Relaxed structures: BaPd5Ga2

In BaPd5Ga2, one Pd atom in 20 (9-fold site) was replaced by Cd, Pt or Au. All runs used one cell of 32 atoms, in which the atoms and the lattice relaxed.

BaPd5Ga2 (Immm), relaxed in PBEsol:
{"group": "Immm", "cell": {"a": 3.968, "b": 7.089, "c": 10.221}, "sites": [["Ba", "2a", 0, 0, 0], ["Ga", "4j", 0, 0.5, 0.2358], ["Pd", "2d", 0, 0.5, 0], ["Pd", "8l", 0, 0.1929, 0.3519]]}

Cd substituting for Pd (9-fold site) in BaPd5Ga2 (Immm), 1 in 20, relaxed in r2SCAN:
32
Lattice="-8.1206 0 0 -4.0603 7.1888 0.064 4.0603 -0.0916 -10.3019" pbc="T T T"
Pd -4.06 3.419 -10.251
Pd -6.104 4.836 -8.755
Pd -2.017 4.836 -8.755
Pd -2.056 2.089 -8.668
Pd 2.056 2.089 -8.668
Ga 0 3.477 -7.868
Ga -4.06 3.6 -7.847
Ga -5.987 7.009 -7.565
Ga -2.134 7.009 -7.565
Pd -8.121 5.785 -6.82
Pd 0 1.289 -6.701
Pd -4.06 5.716 -6.592
Cd -4.06 1.304 -6.457
Ba -6.167 3.679 -5.08
Ba -1.954 3.679 -5.08
Pd -6.063 7.137 -5.113
Pd -2.058 7.137 -5.113
Pd -4.06 1.397 -3.574
Pd 0 1.381 -3.569
Pd -8.121 5.836 -3.476
Pd -4.06 5.814 -3.534
Ga -6.099 0.014 -2.754
Ga -2.022 0.014 -2.754
Ga -4.06 3.592 -2.401
Ga -8.121 3.596 -2.349
Pd -6.089 2.211 -1.548
Pd -2.031 2.211 -1.548
Pd -10.162 4.967 -1.52
Pd -6.079 4.967 -1.52
Pd -4.06 3.567 0.017
Ba -8.121 7.183 0.003
Ba -4.06 7.184 0.045

Cd substituting for Pd (9-fold site) in BaPd5Ga2 (Immm), 1 in 20, relaxed in PBEsol:
32
Lattice="-7.9703 0 0 -3.9852 7.1764 0.0602 3.9852 -0.0872 -10.1722" pbc="T T T"
Pd -3.985 3.433 -10.131
Pd -5.998 4.843 -8.667
Pd -1.972 4.843 -8.667
Pd -2.016 2.1 -8.584
Pd 2.016 2.1 -8.584
Ga 0 3.488 -7.736
Ga -3.985 3.616 -7.735
Ga -5.873 7.01 -7.495
Ga -2.097 7.01 -7.495
Pd -7.97 5.777 -6.677
Pd 0 1.298 -6.589
Pd -3.985 5.715 -6.476
Cd -3.985 1.32 -6.414
Ba -6.045 3.662 -5.017
Ba -1.925 3.662 -5.017
Pd -5.964 7.127 -5.047
Pd -2.006 7.127 -5.047
Pd 0 1.375 -3.56
Pd -3.985 1.382 -3.541
Pd -7.97 5.815 -3.481
Pd -3.985 5.799 -3.511
Ga -5.989 0.006 -2.689
Ga -1.982 0.006 -2.689
Ga -7.97 3.584 -2.356
Ga -3.985 3.58 -2.394
Pd -5.979 2.201 -1.502
Pd -1.991 2.201 -1.502
Pd -9.973 4.952 -1.481
Pd -5.968 4.952 -1.481
Pd -3.985 3.547 0.021
Ba -7.97 7.167 -0.005
Ba -3.985 7.17 0.048

Pt substituting for Pd (9-fold site) in BaPd5Ga2 (Immm), 1 in 20, relaxed in r2SCAN:
32
Lattice="-8.0708 0 0 -4.0354 7.1095 -0.0025 4.0354 0.0036 -10.3346" pbc="T T T"
Ba -4.035 0.009 -10.331
Pd -4.035 3.583 -10.328
Pd -2.01 2.187 -8.796
Pd 2.01 2.187 -8.796
Pd -6.049 4.927 -8.772
Pd -2.021 4.927 -8.772
Ga -4.035 3.539 -7.904
Ga 0 3.549 -7.927
Ga -2.019 0.008 -7.583
Ga 2.019 0.008 -7.583
Pt -4.035 1.358 -6.726
Pd 0 1.373 -6.716
Pd -8.071 5.722 -6.722
Pd -4.035 5.746 -6.725
Pd -6.043 0.018 -5.168
Pd -2.028 0.018 -5.168
Ba -6.051 3.561 -5.171
Ba -2.02 3.561 -5.171
Pd -4.035 1.376 -3.63
Pd 0 1.371 -3.616
Pd -8.071 5.737 -3.595
Pd -4.035 5.744 -3.624
Ga -6.054 0.001 -2.755
Ga -2.017 0.001 -2.755
Ga -8.071 3.544 -2.406
Ga -4.035 3.558 -2.418
Pd -6.05 2.185 -1.554
Pd -2.021 2.185 -1.554
Pd -10.092 4.925 -1.557
Pd -6.049 4.925 -1.557
Pd -4.035 3.55 -0.003
Ba -8.071 7.1 -0.003

Pt substituting for Pd (9-fold site) in BaPd5Ga2 (Immm), 1 in 20, relaxed in PBEsol:
32
Lattice="-7.9382 0 0 -3.9691 7.0942 -0.0014 3.9691 0.002 -10.2092" pbc="T T T"
Ba -3.969 0.007 -10.207
Pd -3.969 3.562 -10.204
Pd -1.981 2.179 -8.705
Pd 1.981 2.179 -8.705
Pd -5.951 4.913 -8.691
Pd -1.987 4.913 -8.691
Ga -3.969 3.537 -7.784
Ga 0 3.541 -7.804
Ga -1.983 0.002 -7.518
Ga 1.983 0.002 -7.518
Pt -3.969 1.358 -6.613
Pd 0 1.369 -6.614
Pd -7.938 5.712 -6.617
Pd -3.969 5.731 -6.618
Pd -5.949 0.014 -5.106
Pd -1.989 0.014 -5.106
Ba -5.954 3.553 -5.108
Ba -1.985 3.553 -5.108
Pd -3.969 1.375 -3.611
Pd 0 1.369 -3.591
Pd -7.938 5.726 -3.578
Pd -3.969 5.731 -3.599
Ga -5.953 0.002 -2.696
Ga -1.986 0.002 -2.696
Ga -7.938 3.542 -2.403
Ga -3.969 3.55 -2.413
Pd -5.951 2.18 -1.514
Pd -1.987 2.18 -1.514
Pd -9.926 4.915 -1.514
Pd -5.95 4.915 -1.514
Pd -3.969 3.542 -0.002
Ba -7.938 7.086 -0.002

Au substituting for Pd (9-fold site) in BaPd5Ga2 (Immm), 1 in 20, relaxed in r2SCAN:
32
Lattice="-8.0938 0 0 -4.0469 7.1488 0.0261 4.0469 -0.0374 -10.317" pbc="T T T"
Pd -4.047 3.509 -10.295
Pd -6.075 4.891 -8.76
Pd -2.018 4.891 -8.76
Pd -2.022 2.145 -8.738
Pd 2.022 2.145 -8.738
Ga 0 3.53 -7.889
Ga -4.047 3.588 -7.884
Ga -6.009 7.068 -7.575
Ga -2.085 7.068 -7.575
Pd -8.094 5.765 -6.759
Pd 0 1.341 -6.706
Au -4.047 1.371 -6.635
Pd -4.047 5.737 -6.647
Pd -6.064 -0.004 -5.17
Pd -2.03 -0.004 -5.17
Ba -6.098 3.604 -5.127
Ba -1.996 3.604 -5.127
Pd -4.047 1.379 -3.588
Pd 0 1.374 -3.597
Pd -4.047 5.776 -3.593
Pd -8.094 5.781 -3.543
Ga -6.079 -0.002 -2.753
Ga -2.015 -0.002 -2.753
Ga -8.094 3.567 -2.386
Ga -4.047 3.577 -2.404
Pd -6.069 2.194 -1.556
Pd -2.025 2.194 -1.556
Pd -10.125 4.942 -1.54
Pd -6.062 4.942 -1.54
Ba 0 0.003 -0.003
Pd -4.047 3.555 0.011
Ba -8.094 7.141 -0.01

Au substituting for Pd (9-fold site) in BaPd5Ga2 (Immm), 1 in 20, relaxed in PBEsol:
32
Lattice="-7.9582 0 0 -3.9791 7.1327 0.0262 3.9791 -0.038 -10.1908" pbc="T T T"
Pd -3.979 3.503 -10.173
Pd -1.99 2.144 -8.651
Pd 1.99 2.144 -8.651
Pd -5.977 4.883 -8.677
Pd -1.981 4.883 -8.677
Ga 0 3.526 -7.765
Ga -3.979 3.585 -7.767
Ga -5.909 7.055 -7.505
Ga -2.05 7.055 -7.505
Pd 0 1.339 -6.602
Au -3.979 1.365 -6.552
Pd -7.958 5.748 -6.639
Pd -3.979 5.723 -6.543
Pd -5.964 -0.007 -5.105
Pd -1.995 -0.007 -5.105
Ba -5.994 3.593 -5.064
Ba -1.964 3.593 -5.064
Pd -3.979 1.373 -3.564
Pd 0 1.371 -3.577
Pd -3.979 5.762 -3.565
Pd -7.958 5.766 -3.533
Ga -5.977 -0.002 -2.691
Ga -1.981 -0.002 -2.691
Ga -7.958 3.561 -2.386
Ga -3.979 3.566 -2.399
Pd -5.969 2.188 -1.511
Pd -1.989 2.188 -1.511
Pd -9.954 4.93 -1.498
Pd -5.962 4.93 -1.498
Ba -7.958 0.002 -0.001
Pd -3.979 3.542 0.013
Ba -7.958 7.125 -0.009
